Crystal record: YFeVO4 (P21/m)

The starting structure is that of YFe2O4 (P21/m), with the Fe on one of its sites replaced by V.

VASP relaxed the atoms and the lattice in PBE+U, with PBE PAW potentials (O, V_pv, Fe_pv, Y_sv), a 520 eV cutoff, Gaussian smearing of 0.05 eV, U = 3.25 eV on V d, U = 5.3 eV on Fe d and 7×4×2 k-points along the computed cell's own vectors. r2SCAN was run once at that geometry, with no U, from the same starting spins. The spins are collinear and spin–orbit coupling is left out, so no moment has an orbital part. An atom's moment is the part within a sphere round it, so the atoms' moments needn't add up to the cell's. In a test, such moments on V to Ni lay typically 0.2 to 0.4 μB from measured ordered moments. In a test, a search of spin orders like the one below ended with antiparallel spins for three in four known antiferromagnets, and with parallel ones for seven in eight ferromagnets.

Computing times, on virtual CPUs of a shared Intel Xeon server
Method | k-points | Work | Runs | Total CPU time
PBE+U (VASP) | 7×4×2 | 1 cell of 28 atoms, relaxed | 11 | 31 h
r2SCAN (VASP) | 7×4×2 | 1 cell of 28 atoms, fixed geometry | 1 | 5.9 h
A total includes any relaxation, mostly from another method's geometry, and further runs for band edges, spin states, other properties or references, whose cells and meshes can differ.

The PBE+U formation energy is against the pure elements, each relaxed by the same method but with no U on V or Fe. It includes the fitted corrections of Wang et al. (2021) that the Materials Project uses: −0.687 eV for each O, −1.700 eV for each V and −2.256 eV for each Fe. In a test on known compounds, such values lay typically 0.05 eV per atom from measured enthalpies, and over 0.18 in one case of ten. It doesn't show whether the crystal is stable against other compounds.

The crystal is monoclinic (P21/m). Its 28-atom cell in fractional coordinates:
a, b, c = 3.515, 6.202, 17.089 Å; α, β, γ = 83.31°, 90°, 90°
O 0.75 0.0448 0.5561
O 0.25 0.5925 0.5553
O 0.75 0.9075 0.9447
O 0.25 0.4552 0.9439
O 0.75 0.6427 0.8101
O 0.25 0.1536 0.8126
O 0.75 0.3464 0.6874
O 0.25 0.8573 0.6899
O 0.75 0.5448 0.0561
O 0.25 0.0925 0.0553
O 0.75 0.4075 0.4447
O 0.25 0.9552 0.4439
O 0.75 0.1427 0.3101
O 0.25 0.6536 0.3126
O 0.75 0.8464 0.1874
O 0.25 0.3573 0.1899
V 0.75 0.6074 0.9277
V 0.25 0.8926 0.5723
V 0.75 0.1074 0.4277
V 0.25 0.3926 0.0723
Fe 0.25 0.114 0.9309
Fe 0.75 0.386 0.5691
Fe 0.25 0.614 0.4309
Fe 0.75 0.886 0.0691
Y 0.75 0.0012 0.7548
Y 0.25 0.4988 0.7452
Y 0.75 0.5012 0.2548
Y 0.25 0.9988 0.2452

Spin moments in μB, in the same order of atoms:
PBE+U: 0.04 0.07 −0.07 −0.04 0.01 −0.03 0.03 −0.01 −0.04 −0.07 0.07 0.04 −0.01 0.03 −0.03 0.01 1.89 −1.89 −1.89 1.89 −3.73 3.73 3.73 −3.73 −0.01 0.01 0.01 −0.01
r2SCAN: 0.07 0.15 −0.17 −0.07 0.02 −0.06 0.06 −0.02 −0.07 −0.17 0.15 0.07 −0.02 0.06 −0.06 0.02 1.92 −1.89 −1.89 1.92 −3.68 3.66 3.66 −3.68 −0.01 0.01 0.01 −0.01

Net spin moment of the 28-atom cell: PBE+U gives 0.00 μB, r2SCAN gives 0.00 μB
Formation energy: PBE+U gives −2.734 eV/atom
Volume: PBE+U gives 13.22 Å³ per atom

In PBE+U the state given has antiparallel spins that cancel, and a gap at the computed k-points. Its spins started with sizes of 3 μB on V and 5 μB on Fe. The cell was doubled to hold this order. The crystal was first relaxed from a start with parallel spins, and two other patterns of signs were then tried at that geometry. The lower lay 4 meV per atom of Fe or V below the first state, so it was relaxed in its turn and is the one given. The first had parallel spins, with a net moment of 24.00 μB for this cell. So small a difference leaves the true order open. The relaxation kept the symmetry of the atoms and their starting spins. Any distortions of under 0.02 Å were then averaged out.